Relaxed structures: CdZn7S6Se2

In CdZn7S6Se2, one Se atom in 4 (next to 4 Zn) was replaced by P, As or Te. All runs used one cell of 32 atoms, in which the atoms and the lattice relaxed.

CdZn7S6Se2 (P1), relaxed in HSE06:
32
Lattice="-0.0002 7.8349 -0.0003 1.7415 -3.9172 -6.5862 -13.2632 -1.9584 0.0044" pbc="T T T"
Se -9.1 -1.958 -5.956
Se -9.1 1.959 -5.956
Zn -1.948 0 -5.186
Zn -1.948 3.918 -5.186
Zn -5.266 -1.958 -5.006
Zn -5.266 1.959 -5.006
Zn -8.708 -3.917 -4.562
Zn -8.708 0 -4.562
S 0.311 0 -4.488
S 0.311 3.917 -4.488
S -3.005 -1.958 -4.356
S -3.005 1.959 -4.356
Se -6.324 0.001 -3.997
Se -6.324 3.918 -3.997
Zn 0.861 1.958 -3.29
Zn 0.861 5.876 -3.29
S -10.088 0 -2.657
S -10.088 3.918 -2.657
Zn -2.902 1.959 -1.982
Zn -2.902 5.876 -1.982
Zn -6.135 0.001 -1.548
S -0.614 1.958 -1.482
Zn -6.135 3.918 -1.548
S -0.614 5.876 -1.482
Zn -9.5 -1.958 -1.431
Zn -9.5 1.959 -1.431
S -3.853 0 -0.992
S -3.853 3.918 -0.993
S -7.217 1.959 -0.766
S -7.217 5.877 -0.766
Cd -0.099 -0.001 -0.026
Cd -0.099 3.917 -0.026

P substituting for Se (next to 4 Zn) in CdZn7S6Se2 (P1), 1 in 4, relaxed in r2SCAN:
32
Lattice="-0.0002 7.703 -0.0245 1.7353 -3.8309 -6.5256 -13.2359 -1.9253 0.0051" pbc="T T T"
Se -9.082 -1.918 -5.903
Se -9.068 1.966 -5.909
Zn -1.95 0.007 -5.162
Zn -1.942 3.865 -5.169
Zn -5.275 -2.032 -4.943
Zn -5.26 2.043 -4.942
Zn -8.683 0.022 -4.523
S 0.294 0.004 -4.466
S 0.301 3.856 -4.477
Zn -8.572 -3.818 -4.443
S -3.017 -1.914 -4.328
S -3.009 1.938 -4.339
Se -6.31 0.017 -3.977
P -6.346 3.874 -3.956
Zn 0.865 1.932 -3.276
Zn 0.862 5.786 -3.286
S -10.085 3.863 -2.657
S -10.072 0.01 -2.643
Zn -2.901 1.932 -1.983
Zn -2.906 5.777 -1.998
Zn -6.114 3.838 -1.639
Zn -6.136 0.004 -1.533
S -0.625 1.925 -1.506
S -0.63 5.783 -1.516
Zn -9.471 -1.92 -1.411
Zn -9.476 1.945 -1.422
S -3.863 0.005 -0.992
S -3.858 3.855 -1.001
S -7.211 1.938 -0.757
S -7.206 5.775 -0.77
Cd -0.076 0.008 -0.021
Cd -0.089 3.858 -0.038

P substituting for Se (next to 4 Zn) in CdZn7S6Se2 (P1), 1 in 4, relaxed in PBEsol:
32
Lattice="0.0005 7.6496 -0.0234 1.7234 -3.805 -6.4805 -13.1531 -1.9132 0.0034" pbc="T T T"
Se -9.029 -1.91 -5.866
Se -9.016 1.952 -5.872
Zn -1.935 0.007 -5.124
Zn -1.929 3.838 -5.132
Zn -5.243 -2.019 -4.911
Zn -5.23 2.03 -4.911
Zn -8.632 0.02 -4.49
Zn -8.525 -3.795 -4.41
S 0.296 0.004 -4.435
S 0.3 3.829 -4.446
S -2.999 -1.9 -4.299
S -2.992 1.924 -4.31
Se -6.271 0.015 -3.952
P -6.309 3.845 -3.926
Zn 0.861 5.746 -3.262
Zn -12.288 0.005 -3.249
S -10.01 0.008 -2.624
S -10.023 3.835 -2.638
Zn -2.886 1.918 -1.97
Zn -2.89 5.737 -1.984
Zn -6.072 3.813 -1.622
Zn -6.096 0.004 -1.523
S -0.622 1.91 -1.495
S -0.626 5.742 -1.503
Zn -9.409 -1.908 -1.405
Zn -9.413 1.93 -1.415
S -3.838 0.005 -0.985
S -3.832 3.828 -0.992
S -7.165 1.926 -0.754
S -7.16 5.733 -0.767
Cd -0.077 0.007 -0.021
Cd -0.089 3.83 -0.038

P substituting for Se (next to 4 Zn) in CdZn7S6Se2 (P1), 1 in 4, relaxed in HSE06:
32
Lattice="0.0002 7.7355 -0.0036 1.7512 -3.8649 -6.5898 -13.3161 -1.9343 0.0111" pbc="T T T"
Se -9.136 -1.946 -5.949
Se -9.131 1.952 -5.949
Zn -1.953 0.002 -5.204
Zn -1.94 3.87 -5.202
Zn -5.281 -2.046 -4.992
Zn -5.28 2.044 -4.993
Zn -8.75 0.002 -4.554
Zn -8.647 -3.862 -4.491
S 0.308 0 -4.513
S 0.316 3.868 -4.516
S -3.021 -1.934 -4.36
S -3.021 1.939 -4.362
Se -6.354 0.001 -3.999
P -6.402 3.872 -3.954
Zn 0.866 -1.932 -3.294
Zn 0.869 1.934 -3.299
S -10.132 0.001 -2.655
S -10.145 3.869 -2.657
Zn -2.908 1.939 -1.989
Zn -2.909 5.798 -1.99
Zn -6.149 3.866 -1.619
Zn -6.167 0.001 -1.539
S -0.617 1.932 -1.505
S -0.62 5.802 -1.503
Zn -9.538 -1.939 -1.415
Zn -9.539 1.942 -1.416
S -3.881 0.002 -0.999
S -3.876 3.868 -0.994
S -7.253 5.8 -0.752
S -7.255 1.938 -0.749
Cd -0.08 0.001 -0.026
Cd -0.087 3.866 -0.027

As substituting for Se (next to 4 Zn) in CdZn7S6Se2 (P1), 1 in 4, relaxed in r2SCAN:
32
Lattice="0.0008 7.7165 -0.0256 1.7383 -3.8364 -6.5449 -13.27 -1.9305 0.0035" pbc="T T T"
Se -9.12 -1.911 -5.933
Se -9.107 1.961 -5.937
Zn -1.923 0.008 -5.167
Zn -1.941 3.873 -5.186
Zn -5.25 -1.982 -4.985
Zn -5.232 1.991 -4.984
Zn -8.684 -3.824 -4.479
Zn -8.715 0.022 -4.545
S 0.316 0.005 -4.476
S 0.303 3.862 -4.492
S -3.005 -1.909 -4.341
S -2.996 1.936 -4.35
Se -6.331 0.018 -3.987
As -6.377 3.883 -3.968
Zn -12.397 0.007 -3.28
Zn 0.853 5.793 -3.291
S -10.093 0.009 -2.653
S -10.133 3.868 -2.656
Zn -2.902 1.933 -1.988
Zn -2.918 5.789 -2.006
Zn -6.113 3.84 -1.573
Zn -6.145 0.006 -1.54
S -0.624 1.927 -1.513
S -0.644 5.794 -1.525
Zn -9.508 -1.925 -1.416
Zn -9.509 1.947 -1.428
S -3.873 0.006 -0.995
S -3.85 3.86 -0.991
S -7.234 1.936 -0.765
S -7.226 5.787 -0.778
Cd -0.085 0.004 -0.025
Cd -0.096 3.87 -0.048

As substituting for Se (next to 4 Zn) in CdZn7S6Se2 (P1), 1 in 4, relaxed in PBEsol:
32
Lattice="0.0019 7.6629 -0.0278 1.7266 -3.8075 -6.4987 -13.1886 -1.9189 0.003" pbc="T T T"
Se -9.068 -1.899 -5.896
Se -9.055 1.949 -5.901
Zn -1.927 3.847 -5.152
Zn -1.907 0.009 -5.13
Zn -5.218 -1.968 -4.953
Zn -5.199 1.978 -4.954
Zn -8.664 0.023 -4.512
S 0.304 3.836 -4.463
Zn -8.642 -3.797 -4.444
S 0.318 0.006 -4.446
S -2.987 -1.894 -4.312
S -2.977 1.924 -4.322
Se -6.294 0.018 -3.962
As -6.343 3.857 -3.94
Zn -12.316 0.007 -3.258
Zn 0.85 5.754 -3.27
S -10.032 0.008 -2.634
S -10.073 3.84 -2.636
Zn -2.886 1.92 -1.976
Zn -2.903 5.75 -1.995
Zn -6.071 3.813 -1.556
Zn -6.106 0.006 -1.53
S -0.619 1.912 -1.502
S -0.641 5.753 -1.516
Zn -9.446 -1.911 -1.408
Zn -9.447 1.933 -1.421
S -3.848 0.007 -0.987
S -3.824 3.834 -0.983
S -7.189 1.924 -0.763
S -7.181 5.746 -0.779
Cd -0.096 3.842 -0.051
Cd -0.086 0.002 -0.026

As substituting for Se (next to 4 Zn) in CdZn7S6Se2 (P1), 1 in 4, relaxed in HSE06:
32
Lattice="0.0001 7.749 -0.0022 1.7533 -3.8728 -6.6095 -13.351 -1.9374 0.0057" pbc="T T T"
Se -9.177 -1.941 -5.98
Se -9.175 1.944 -5.98
Zn -1.927 0.002 -5.209
Zn -1.943 3.875 -5.218
Zn -5.257 -1.994 -5.032
Zn -5.256 1.995 -5.033
Zn -8.78 0.001 -4.579
Zn -8.759 -3.872 -4.53
S 0.328 0.001 -4.523
S 0.316 3.873 -4.53
S -3.01 -1.932 -4.373
S -3.01 1.935 -4.373
Se -6.374 0.001 -4.012
As -6.435 3.877 -3.966
Zn 0.876 1.94 -3.306
Zn 0.856 5.81 -3.302
S -10.154 0.001 -2.668
S -10.195 3.874 -2.657
Zn -2.911 1.941 -1.994
Zn -2.924 5.81 -1.996
Zn -6.151 3.873 -1.557
Zn -6.179 0.002 -1.549
S -0.617 1.935 -1.512
S -0.636 5.813 -1.512
Zn -9.574 -1.943 -1.422
Zn -9.573 1.944 -1.422
S -3.892 0.003 -1.002
S -3.87 3.873 -0.982
S -7.276 1.938 -0.757
S -7.275 5.813 -0.759
Cd -0.091 -0.004 -0.033
Cd -0.093 3.878 -0.037

Te substituting for Se (next to 4 Zn) in CdZn7S6Se2 (P1), 1 in 4, relaxed in r2SCAN:
32
Lattice="-0.0003 7.8259 0.0011 1.7391 -3.914 -6.5865 -13.2528 -1.9559 0.0018" pbc="T T T"
Se -9.119 -1.938 -5.976
Se -9.124 1.937 -5.975
Zn -1.886 0.001 -5.164
Zn -1.944 3.911 -5.184
Zn -5.196 -1.88 -5.046
Zn -5.195 1.878 -5.044
Zn -8.848 -3.913 -4.596
Zn -8.698 0 -4.567
S 0.347 0.003 -4.468
S 0.305 3.91 -4.476
S -2.967 -1.94 -4.362
S -2.966 1.939 -4.357
Se -6.318 -0.001 -3.997
Te -6.336 3.912 -4
Zn -12.375 0.006 -3.278
Zn 0.841 5.864 -3.277
S -10.065 0.002 -2.655
S -10.123 3.911 -2.641
Zn -2.9 1.954 -1.984
Zn -2.926 5.871 -1.988
Zn -6.129 0.001 -1.547
S -0.618 1.955 -1.496
S -0.651 5.873 -1.504
Zn -9.496 -1.959 -1.432
Zn -9.492 1.959 -1.43
Zn -6.099 3.912 -1.447
S -3.857 0.003 -0.991
S -3.819 3.91 -0.959
S -7.211 1.958 -0.77
S -7.212 5.867 -0.768
Cd -0.129 -0.01 -0.034
Cd -0.121 3.924 -0.045

Te substituting for Se (next to 4 Zn) in CdZn7S6Se2 (P1), 1 in 4, relaxed in PBEsol:
32
Lattice="-0.0004 7.7731 0.0017 1.7279 -3.8881 -6.5413 -13.1669 -1.9425 0.0016" pbc="T T T"
Se -9.062 -1.925 -5.937
Se -9.068 1.924 -5.936
Zn -1.871 0.001 -5.128
Zn -1.93 3.884 -5.147
Zn -5.162 -1.868 -5.016
Zn -5.161 1.864 -5.013
Zn -8.798 -3.887 -4.562
Zn -8.646 0 -4.532
S 0.349 0.003 -4.438
S 0.306 3.883 -4.445
S -2.948 -1.928 -4.332
S -2.947 1.926 -4.326
Se -6.278 -0.002 -3.969
Te -6.298 3.885 -3.973
Zn -12.292 0.006 -3.255
Zn 0.838 5.823 -3.253
S -10.002 0.002 -2.634
S -10.06 3.884 -2.618
Zn -2.884 1.942 -1.97
Zn -2.911 5.831 -1.974
Zn -6.086 0 -1.534
S -0.614 1.942 -1.483
S -0.649 5.833 -1.491
Zn -9.433 -1.946 -1.424
Zn -9.428 1.946 -1.422
Zn -6.057 3.885 -1.434
S -3.829 0.003 -0.983
S -3.792 3.883 -0.951
S -7.164 1.943 -0.769
S -7.165 5.829 -0.768
Cd -0.129 -0.01 -0.034
Cd -0.12 3.899 -0.044

Te substituting for Se (next to 4 Zn) in CdZn7S6Se2 (P1), 1 in 4, relaxed in HSE06:
32
Lattice="-0.0002 7.8762 -0.0003 1.7493 -3.9379 -6.6218 -13.3239 -1.9687 0.0038" pbc="T T T"
Se -9.175 -1.95 -6.008
Se -9.18 1.951 -6.008
Zn -1.897 0.002 -5.194
Zn -1.953 3.937 -5.214
Zn -5.225 -1.891 -5.07
Zn -5.225 1.892 -5.068
Zn -8.897 -3.938 -4.623
Zn -8.748 0.001 -4.595
S 0.352 0.002 -4.501
S 0.312 3.935 -4.509
S -2.98 -1.952 -4.381
S -2.979 1.953 -4.377
Se -6.353 0.001 -4.021
Te -6.372 3.939 -4.025
Zn -12.447 0.005 -3.296
Zn 0.843 5.902 -3.298
S -10.118 0.002 -2.669
S -10.175 3.936 -2.655
Zn -2.909 1.967 -1.991
Zn -2.933 5.909 -1.995
Zn -6.163 0.001 -1.558
S -0.613 1.967 -1.491
Zn -6.135 3.938 -1.46
S -0.645 5.909 -1.498
Zn -9.55 -1.971 -1.435
Zn -9.546 1.972 -1.435
S -3.875 0.003 -0.998
S -3.839 3.936 -0.968
S -7.249 1.971 -0.773
S -7.249 5.907 -0.772
Cd -0.129 -0.01 -0.036
Cd -0.121 3.948 -0.046
